Relaxed structures: CaCdZn

Biaxial strain was applied to CaCdZn in the (001) plane. Positive strain is tensile. Indices refer to the conventional cell of the ordered crystal (Ima2). The atoms and the rest of the lattice relaxed, so that the only stress is the imposed one.

CaCdZn (Ima2), -3% biaxial strain in the (001) plane, relaxed in PBE (VASP):
{"group": "Ima2", "cell": {"a": 4.641, "b": 7.775, "c": 7.715}, "sites": [["Ca", "4b", 0.25, 0.6978, 0.9964], ["Cd", "4b", 0.25, 0.1033, 0.1925], ["Zn", "4b", 0.25, 0.0693, 0.8112]]}

CaCdZn (Ima2), -1.5% biaxial strain in the (001) plane, relaxed in PBE (VASP):
{"group": "Ima2", "cell": {"a": 4.712, "b": 7.896, "c": 7.629}, "sites": [["Ca", "4b", 0.25, 0.2004, 0.9971], ["Cd", "4b", 0.25, 0.6015, 0.1944], ["Zn", "4b", 0.25, 0.5698, 0.8085]]}

CaCdZn (Ima2), +1.5% biaxial strain in the (001) plane, relaxed in PBE (VASP):
{"group": "Ima2", "cell": {"a": 4.856, "b": 8.136, "c": 7.458}, "sites": [["Ca", "4b", 0.25, 0.7056, 0.9985], ["Cd", "4b", 0.25, 0.0988, 0.1988], ["Zn", "4b", 0.25, 0.0714, 0.8027]]}

CaCdZn (Ima2), +3% biaxial strain in the (001) plane, relaxed in PBE (VASP):
{"group": "Ima2", "cell": {"a": 4.928, "b": 8.256, "c": 7.346}, "sites": [["Ca", "4b", 0.25, 0.2094, 0.9993], ["Cd", "4b", 0.25, 0.5974, 0.2028], ["Zn", "4b", 0.25, 0.5728, 0.7979]]}

CaCdZn (Ima2), +3% biaxial strain in the (001) plane, other dimensions held, relaxed in PBE (VASP):
{"group": "Ima2", "cell": {"a": 4.928, "b": 8.256, "c": 7.55}, "sites": [["Ca", "4b", 0.25, 0.7078, 0.9985], ["Cd", "4b", 0.25, 0.0981, 0.1999], ["Zn", "4b", 0.25, 0.072, 0.8016]]}
